Relaxed structures: Zr2SSeTe2

A uniaxial stress strained Zr2SSeTe2 along [1-100]. Positive strain is tensile. The atoms and the rest of the lattice relaxed, so that the only stress is the imposed one.

Zr2SSeTe2 (P3m1), relaxed in PBE+D3(BJ) (VASP):
{"group": "P3m1", "cell": {"a": 3.736, "c": 12.98}, "sites": [["S", "1b", "1/3", "2/3", 0.3753], ["Se", "1c", "2/3", "1/3", 0.878], ["Te", "1b", "1/3", "2/3", 0.1159], ["Te", "1c", "2/3", "1/3", 0.6042], ["Zr", "1b", "1/3", "2/3", 0.7563], ["Zr", "1c", "2/3", "1/3", 0.2703]]}

Zr2SSeTe2 (P3m1), -2% uniaxial strain along [1-100], relaxed in PBE+D3(BJ) (VASP):
{"group": "Cm", "cell": {"a": 6.342, "b": 3.761, "c": 13.087, "beta": 90.1}, "sites": [["S", "2a", 0.3299, 0, 0.6249], ["Se", "2a", 0.1695, 0.5, 0.1221], ["Te", "2a", 0.1705, 0.5, 0.3955], ["Te", "2a", 0.3309, 0, 0.884], ["Zr", "2a", 0.1677, 0.5, 0.73], ["Zr", "2a", 0.3314, 0, 0.2436]]}

Zr2SSeTe2 (P3m1), -1% uniaxial strain along [1-100], relaxed in PBE+D3(BJ) (VASP):
{"group": "Cm", "cell": {"a": 6.407, "b": 3.749, "c": 13.026, "beta": 90.05}, "sites": [["S", "2a", 0.3316, 0, 0.6247], ["Se", "2a", 0.1681, 0.5, 0.122], ["Te", "2a", 0.1681, 0.5, 0.3957], ["Te", "2a", 0.3325, 0, 0.884], ["Zr", "2a", 0.1671, 0.5, 0.7298], ["Zr", "2a", 0.3326, 0, 0.2437]]}

Zr2SSeTe2 (P3m1), +1% uniaxial strain along [1-100], relaxed in PBE+D3(BJ) (VASP):
{"group": "Cm", "cell": {"a": 6.536, "b": 3.724, "c": 12.936, "beta": 90.06}, "sites": [["S", "2a", 0.1648, 0.5, 0.6246], ["Se", "2a", 0.3349, 0, 0.1221], ["Te", "2a", 0.1659, 0.5, 0.884], ["Te", "2a", 0.3347, 0, 0.396], ["Zr", "2a", 0.1663, 0.5, 0.2438], ["Zr", "2a", 0.3334, 0, 0.7295]]}

Zr2SSeTe2 (P3m1), +2% uniaxial strain along [1-100], relaxed in PBE+D3(BJ) (VASP):
{"group": "Cm", "cell": {"a": 6.601, "b": 3.714, "c": 12.88, "beta": 90.1}, "sites": [["S", "2a", 0.1628, 0.5, 0.6244], ["Se", "2a", 0.3368, 0, 0.1222], ["Te", "2a", 0.165, 0.5, 0.884], ["Te", "2a", 0.3359, 0, 0.3964], ["Zr", "2a", 0.1663, 0.5, 0.2439], ["Zr", "2a", 0.3332, 0, 0.7291]]}

Zr2SSeTe2 (P3m1), +2% uniaxial strain along [1-100], other dimensions held, relaxed in PBE+D3(BJ) (VASP):
{"group": "Cm", "cell": {"a": 6.601, "b": 3.736, "c": 12.981, "beta": 90.0}, "sites": [["S", "2a", 0.1642, 0.5, 0.6256], ["Se", "2a", 0.336, 0, 0.1231], ["Te", "2a", 0.1651, 0.5, 0.8831], ["Te", "2a", 0.335, 0, 0.3951], ["Zr", "2a", 0.1664, 0.5, 0.2437], ["Zr", "2a", 0.3333, 0, 0.7293]]}
